Relaxed structures: In2GaP2Sb

Films of In2GaP2Sb with (010) faces were cut to different thicknesses. Each has the bulk's composition, and bare surfaces. Indices refer to the conventional cell of the ordered crystal (Cm). The in-plane lattice was held at the bulk's, and all atoms relaxed.

In2GaP2Sb (Cm), relaxed in HSE06:
{"group": "Cm", "cell": {"a": 13.986, "b": 4.198, "c": 5.972, "beta": 114.88}, "sites": [["Ga", "2a", 0.3455, 0, 0.3593], ["In", "2a", 0.1682, 0.5, 0.6337], ["In", "2a", 0.4852, 0.5, 0.0007], ["P", "2a", 0.3368, 0.5, 0.5636], ["P", "2a", 0.4907, 0, 0.2533], ["Sb", "2a", 0.1736, 0, 0.9394]]}

The (010) surface of In2GaP2Sb (Cm), 4.2 Å film, relaxed in HSE06:
12
Lattice="12.6885 -0.0001 0 -0.041 5.9714 0 0 0 15.0902" pbc="T T F"
Sb 8.562 4.17 5.934
P 12.592 4.191 6.428
P 4.144 4.393 6.411
Ga 10.657 3.149 7.197
In 6.224 3.185 7.152
In 2.077 3.305 7.381
In 8.442 0.319 7.71
Ga 4.333 0.164 7.894
In 12.589 0.199 7.939
P 6.268 1.205 8.662
P 10.509 1.407 8.679
Sb 2.238 1.184 9.156

The (010) surface of In2GaP2Sb (Cm), 4.2 Å film, relaxed in PBEsol:
12
Lattice="12.6367 -0.0004 0 -0.041 5.9488 0 0 0 15.0902" pbc="T T F"
Sb 8.531 4.145 5.945
P 12.533 4.168 6.411
P 4.13 4.374 6.392
Ga 10.615 3.139 7.218
In 6.198 3.177 7.175
In 2.066 3.304 7.389
In 8.405 0.329 7.701
Ga 4.317 0.165 7.872
In 12.537 0.203 7.915
P 6.236 1.193 8.68
P 10.469 1.399 8.698
Sb 2.233 1.171 9.145

The (010) surface of In2GaP2Sb (Cm), 4.2 Å film, relaxed in r2SCAN:
12
Lattice="12.694 -0.0014 0 -0.0416 5.9735 0 0 0 15.0902" pbc="T T F"
Sb 8.569 4.164 5.93
P 12.593 4.185 6.429
P 4.145 4.4 6.421
In 6.228 3.188 7.158
Ga 10.662 3.151 7.194
In 2.076 3.308 7.392
In 8.443 0.321 7.699
Ga 4.336 0.165 7.896
In 12.596 0.201 7.932
P 6.267 1.199 8.661
P 10.513 1.413 8.67
Sb 2.243 1.178 9.161

The (010) surface of In2GaP2Sb (Cm), 6.3 Å film, relaxed in HSE06:
18
Lattice="12.6885 -0.0001 0 -0.041 5.9714 0 0 0 17.1804" pbc="T T F"
Sb 8.564 4.44 6.066
P 12.505 4.409 6.315
P 4.235 4.614 6.419
In 6.222 3.108 6.848
In 2.067 3.383 6.812
Ga 10.675 3.127 6.942
Sb 2.197 1.214 8.59
P 6.236 1.217 8.59
P 10.572 1.421 8.59
Ga 4.336 5.642 8.59
In 12.473 5.672 8.59
In 8.419 5.85 8.59
Ga 10.675 3.127 10.238
In 6.222 3.108 10.332
In 2.067 3.383 10.368
P 4.235 4.614 10.761
P 12.505 4.409 10.866
Sb 8.564 4.44 11.114

The (010) surface of In2GaP2Sb (Cm), 6.3 Å film, relaxed in PBEsol:
18
Lattice="12.6367 -0.0004 0 -0.041 5.9488 0 0 0 17.1804" pbc="T T F"
Sb 8.537 4.432 6.072
P 12.446 4.393 6.305
P 4.218 4.616 6.415
In 2.057 3.38 6.839
In 6.198 3.108 6.868
Ga 10.63 3.116 6.964
Sb 2.191 1.189 8.59
P 6.208 1.206 8.59
P 10.529 1.402 8.59
Ga 4.329 5.599 8.59
In 12.413 5.621 8.59
In 8.38 5.815 8.59
Ga 10.63 3.116 10.217
In 6.198 3.108 10.313
In 2.057 3.38 10.341
P 4.218 4.616 10.766
P 12.446 4.393 10.875
Sb 8.537 4.432 11.108

The (010) surface of In2GaP2Sb (Cm), 6.3 Å film, relaxed in r2SCAN:
18
Lattice="12.694 -0.0014 0 -0.0416 5.9735 0 0 0 17.1804" pbc="T T F"
Sb 8.573 4.437 6.062
P 12.503 4.405 6.312
P 4.239 4.622 6.42
In 6.226 3.108 6.847
In 2.067 3.389 6.814
Ga 10.678 3.129 6.944
Sb 2.202 1.209 8.59
P 6.235 1.21 8.59
P 10.575 1.428 8.59
Ga 4.34 5.639 8.59
In 12.474 5.672 8.59
In 8.422 5.847 8.59
Ga 10.678 3.129 10.237
In 6.226 3.108 10.334
In 2.067 3.389 10.367
P 4.239 4.622 10.76
P 12.503 4.405 10.868
Sb 8.573 4.437 11.119

The (010) surface of In2GaP2Sb (Cm), 8.4 Å film, relaxed in HSE06:
24
Lattice="12.6885 -0.0001 0 -0.041 5.9714 0 0 0 19.2707" pbc="T T F"
Sb 8.579 4.387 5.995
P 12.508 4.411 6.324
P 4.223 4.642 6.425
In 2.068 3.431 6.925
In 6.217 3.195 6.962
Ga 10.683 3.181 7.066
In 8.466 0.023 8.345
Ga 4.323 5.749 8.511
In 12.481 5.751 8.503
P 6.226 1.277 8.617
Sb 2.193 1.288 8.654
P 10.585 1.478 8.685
Sb 8.517 4.274 10.616
P 4.221 4.464 10.586
P 12.549 4.263 10.654
In 6.158 2.765 10.768
Ga 10.688 2.763 10.76
In 2.101 3.009 10.926
Ga 4.359 0.195 12.205
In 12.582 0.209 12.309
In 8.433 0.445 12.346
P 10.588 1.656 12.845
P 6.184 1.425 12.947
Sb 2.255 1.402 13.276

The (010) surface of In2GaP2Sb (Cm), 8.4 Å film, relaxed in PBEsol:
24
Lattice="12.6367 -0.0004 0 -0.041 5.9488 0 0 0 19.2707" pbc="T T F"
Sb 8.552 4.38 6.019
P 12.448 4.395 6.32
P 4.209 4.636 6.421
In 6.195 3.196 6.997
In 2.059 3.429 6.95
Ga 10.64 3.176 7.099
In 8.43 0.02 8.367
Ga 4.312 5.713 8.511
In 12.421 5.717 8.505
P 6.195 1.264 8.627
Sb 2.187 1.268 8.651
P 10.542 1.469 8.7
Sb 8.485 4.242 10.62
P 12.493 4.238 10.643
P 4.203 4.444 10.571
In 6.124 2.743 10.765
Ga 10.65 2.738 10.76
In 2.091 2.995 10.903
Ga 4.343 0.202 12.172
In 12.534 0.221 12.274
In 8.397 0.455 12.321
P 10.548 1.661 12.849
P 6.151 1.421 12.951
Sb 2.254 1.406 13.252

The (010) surface of In2GaP2Sb (Cm), 8.4 Å film, relaxed in r2SCAN:
24
Lattice="12.694 -0.0014 0 -0.0416 5.9735 0 0 0 19.2707" pbc="T T F"
Sb 8.588 4.386 5.994
P 12.506 4.407 6.32
P 4.227 4.652 6.431
In 2.069 3.438 6.924
In 6.221 3.195 6.963
Ga 10.689 3.182 7.064
In 8.469 0.02 8.35
Ga 4.326 5.749 8.516
In 12.482 5.75 8.502
Sb 2.197 1.283 8.646
P 6.223 1.271 8.618
P 10.589 1.485 8.681
Sb 8.523 4.27 10.625
P 4.222 4.472 10.59
P 12.549 4.257 10.653
In 6.156 2.764 10.769
Ga 10.694 2.761 10.755
In 2.102 3.007 10.921
Ga 4.363 0.196 12.207
In 12.589 0.208 12.307
In 8.437 0.45 12.347
P 10.595 1.664 12.84
P 6.18 1.421 12.951
Sb 2.261 1.4 13.277
